Tetragonal Sc4HfAg from first principles

The starting structure is a calculated one from the Alexandria database (agm005934118).

Method
r2SCAN: meta-GGA DFT (our DFT code), gave the structure
PBEsol: plane-wave DFT (our DFT code), relaxed for itself

Computing times, on virtual CPUs of a shared AMD EPYC server
Method | k-points | One run
r2SCAN (our DFT code) | 11×11×3 | 28 s on 1 CPU
PBEsol (our DFT code) | 11×11×3 | 27 s on 1 CPU
r2SCAN+rVV10 (VASP) | 11×11×3 | not given
HSE06 (our DFT code) | 9×9×3 | 46 s on 4 CPUs
HISS (our DFT code) | 9×9×3 | 41 s on 4 CPUs
One run is the wall time to compute the 6-atom cell from scratch, at fixed geometry with those k-points, plus any analysis of its bands, orbitals and charges, which differs between methods.

The plasma energy is the unscreened one, from the bands' slopes on the Fermi surface, which was sampled on a fine grid of its own, and not on the k-mesh. It is not the plasmon's energy, which is shifted by transitions between bands. Among metals that have been measured, Drude fits to optical data mostly come within 10% of such values for simple and noble metals. They are up to about 40% lower for transition metals and their compounds, and lower still for strongly correlated ones. The mean over directions is a root mean square, and can be far from the value in any one direction: here the values in the basal plane and along c differ by a factor of up to 1.6. Spin-orbit coupling can matter with Hf: in tests on metals with 5d elements, it lowered the plasma energy by 5% typically and 17% at most. The resistivity is only the part that phonons cause in a perfect, ordered crystal, by the Boltzmann equation with harmonic phonons and no thermal expansion. In tests, half of 74 compounds measured 1.1 to 2 times r2SCAN's value, or 1.2 to 2.1 times PBEsol's, in part from their defects. A quarter measured more, carbides often several times as much, and a few about a third less than was computed. Spin-orbit coupling is left out, and can matter with Hf: in tests with Ta, W, Re, Ir and Pt, leaving it out put the resistivity 4 to 36% low. With a mean free path under about 3 nm a real metal's resistivity begins to saturate. That is left out, and may be why PBEsol puts titanium's and vanadium's about 25% high. Vanadium's is 60% high in r2SCAN, which makes its coupling too strong. The mean over directions is the inverse of the mean conductivity, and is near a polycrystal's value.

Structure
data_Sc4HfAg
_symmetry_space_group_name_H-M 'P4/mmm'
_symmetry_Int_Tables_number 123
_cell_length_a 3.225
_cell_length_b 3.225
_cell_length_c 13.209
_cell_angle_alpha 90
_cell_angle_beta 90
_cell_angle_gamma 90
loop_
_atom_site_label
_atom_site_fract_x
_atom_site_fract_y
_atom_site_fract_z
Sc1 0 0 0.358
Sc2 0.5 0.5 0.1677
Ag1 0.5 0.5 0.5
Hf1 0 0 0

Properties
Property | r2SCAN | PBEsol
Formation energy (eV/atom) | −0.037 | −0.051
Volume per atom (Å³) | 22.90 | 21.82
Resistivity from phonons at 300 K (mean over directions), in μΩ cm | 102 | 92
Drude plasma energy (mean over directions), in eV | 2.85 | 3.00

It has no band gap in r2SCAN, and the states at the Fermi level are mainly Sc d. It has none in HSE06 or HISS either.

Stability
At 0 K, r2SCAN finds no imaginary vibration in a supercell of 192 atoms.